Relaxed structures: TaMoCo6

In TaMoCo6, every Mo atom was replaced by Ti, Nb or W. Each began in the structure of TaMoCo6, and the atoms and the lattice relaxed within its symmetry.

TaMoCo6 (P-6m2), relaxed in PBEsol (GPAW):
{"group": "P-6m2", "cell": {"a": 5.078, "c": 4.069}, "sites": [["Co", "3j", 0.509, 0.018, 0], ["Co", "3k", 0.3428, 0.1714, 0.5], ["Mo", "1a", 0, 0, 0], ["Ta", "1d", "1/3", "2/3", 0.5]]}

TaMoCo6 (P-6m2), relaxed in PBE (VASP):
{"group": "P-6m2", "cell": {"a": 5.131, "c": 4.109}, "sites": [["Co", "3j", 0.5091, 0.0182, 0], ["Co", "3k", 0.343, 0.1715, 0.5], ["Mo", "1a", 0, 0, 0], ["Ta", "1d", "1/3", "2/3", 0.5]]}

TaMoCo6 (P-6m2), relaxed in SCAN (VASP):
{"group": "P-6m2", "cell": {"a": 5.063, "c": 4.062}, "sites": [["Co", "3j", 0.5093, 0.0186, 0], ["Co", "3k", 0.3436, 0.1718, 0.5], ["Mo", "1a", 0, 0, 0], ["Ta", "1d", "1/3", "2/3", 0.5]]}

TaMoCo6 (P-6m2), relaxed in LDA (SIESTA):
{"group": "P-6m2", "cell": {"a": 5.028, "c": 4.032}, "sites": [["Co", "3j", 0.5088, 0.0177, 0], ["Co", "3k", 0.3434, 0.1717, 0.5], ["Mo", "1a", 0, 0, 0], ["Ta", "1d", "1/3", "2/3", 0.5]]}

TaNbCo6 (P-6m2), relaxed in PBEsol (GPAW):
{"group": "P-6m2", "cell": {"a": 5.108, "c": 4.105}, "sites": [["Co", "3j", 0.5087, 0.0175, 0], ["Co", "3k", 0.3498, 0.1749, 0.5], ["Nb", "1a", 0, 0, 0], ["Ta", "1d", "1/3", "2/3", 0.5]]}

TaNbCo6 (P-6m2), relaxed in SCAN (VASP):
{"group": "P-6m2", "cell": {"a": 5.096, "c": 4.099}, "sites": [["Co", "3j", 0.5089, 0.0179, 0], ["Co", "3k", 0.3515, 0.1757, 0.5], ["Nb", "1a", 0, 0, 0], ["Ta", "1d", "1/3", "2/3", 0.5]]}

TaNbCo6 (P-6m2), relaxed in LDA (SIESTA):
{"group": "P-6m2", "cell": {"a": 5.063, "c": 4.064}, "sites": [["Co", "3j", 0.5086, 0.0173, 0], ["Co", "3k", 0.3505, 0.1753, 0.5], ["Nb", "1a", 0, 0, 0], ["Ta", "1d", "1/3", "2/3", 0.5]]}

TaWCo6 (P-6m2), relaxed in PBEsol (GPAW):
{"group": "P-6m2", "cell": {"a": 5.08, "c": 4.078}, "sites": [["Co", "3j", 0.5086, 0.0172, 0], ["Co", "3k", 0.3438, 0.1719, 0.5], ["Ta", "1d", "1/3", "2/3", 0.5], ["W", "1a", 0, 0, 0]]}

TaWCo6 (P-6m2), relaxed in PBE (VASP):
{"group": "P-6m2", "cell": {"a": 5.132, "c": 4.117}, "sites": [["Co", "3j", 0.5087, 0.0173, 0], ["Co", "3k", 0.3438, 0.1719, 0.5], ["Ta", "1d", "1/3", "2/3", 0.5], ["W", "1a", 0, 0, 0]]}

TaWCo6 (P-6m2), relaxed in SCAN (VASP):
{"group": "P-6m2", "cell": {"a": 5.058, "c": 4.067}, "sites": [["Co", "3j", 0.5087, 0.0174, 0], ["Co", "3k", 0.3438, 0.1719, 0.5], ["Ta", "1d", "1/3", "2/3", 0.5], ["W", "1a", 0, 0, 0]]}
